Relaxed structures: Cs3ZnBr5

In Cs3ZnBr5, one Zn atom in 4 was replaced by Al, Cu or Ga. All runs used one cell of 36 atoms, in which the atoms and the lattice relaxed.

Cs3ZnBr5 (I4/mcm), relaxed in PBEsol (VASP):
{"group": "I4/mcm", "cell": {"a": 9.537, "c": 15.001}, "sites": [["Br", "4c", 0, 0, 0], ["Br", "16l", 0.1433, 0.3567, 0.1554], ["Cs", "4a", 0, 0, 0.25], ["Cs", "8h", 0.1602, 0.3398, 0.5], ["Zn", "4b", 0, 0.5, 0.25]]}

Al substituting for Zn in Cs3ZnBr5 (I4/mcm), 1 in 4, spin-polarized, relaxed in PBEsol (VASP):
{"group": "P-42m", "cell": {"a": 9.537, "c": 15.179}, "sites": [["Al", "1d", 0.5, 0.5, 0], ["Br", "4m", 0, 0.5, 0.2518], ["Br", "4n", 0.143, 0.143, 0.9055], ["Br", "4n", 0.1442, 0.1442, 0.5924], ["Br", "4n", 0.3511, 0.3511, 0.1009], ["Br", "4n", 0.3572, 0.3572, 0.4058], ["Cs", "2e", 0, 0.5, 0], ["Cs", "2f", 0, 0.5, 0.5], ["Cs", "4n", 0.1574, 0.1574, 0.2539], ["Cs", "4n", 0.3385, 0.3385, 0.7474], ["Zn", "1a", 0, 0, 0], ["Zn", "1b", 0.5, 0.5, 0.5], ["Zn", "1c", 0, 0, 0.5]]}

Cu substituting for Zn in Cs3ZnBr5 (I4/mcm), 1 in 4, spin-polarized, relaxed in PBEsol (VASP):
{"group": "P-42m", "cell": {"a": 9.517, "c": 15.016}, "sites": [["Br", "4m", 0, 0.5, 0.2486], ["Br", "4n", 0.1433, 0.1433, 0.5949], ["Br", "4n", 0.1442, 0.1442, 0.9063], ["Br", "4n", 0.3561, 0.3561, 0.4058], ["Br", "4n", 0.3616, 0.3616, 0.0978], ["Cs", "2e", 0, 0.5, 0], ["Cs", "2f", 0, 0.5, 0.5], ["Cs", "4n", 0.1603, 0.1603, 0.2489], ["Cs", "4n", 0.34, 0.34, 0.7498], ["Cu", "1d", 0.5, 0.5, 0], ["Zn", "1a", 0, 0, 0], ["Zn", "1b", 0.5, 0.5, 0.5], ["Zn", "1c", 0, 0, 0.5]]}

Ga substituting for Zn in Cs3ZnBr5 (I4/mcm), 1 in 4, spin-polarized, relaxed in PBEsol (VASP):
{"group": "P-42m", "cell": {"a": 9.535, "c": 15.162}, "sites": [["Br", "4m", 0, 0.5, 0.2518], ["Br", "4n", 0.1429, 0.1429, 0.9053], ["Br", "4n", 0.1442, 0.1442, 0.5925], ["Br", "4n", 0.3493, 0.3493, 0.1017], ["Br", "4n", 0.3571, 0.3571, 0.4058], ["Cs", "2e", 0, 0.5, 0], ["Cs", "2f", 0, 0.5, 0.5], ["Cs", "4n", 0.1572, 0.1572, 0.2542], ["Cs", "4n", 0.339, 0.339, 0.7481], ["Ga", "1d", 0.5, 0.5, 0], ["Zn", "1a", 0, 0, 0], ["Zn", "1b", 0.5, 0.5, 0.5], ["Zn", "1c", 0, 0, 0.5]]}
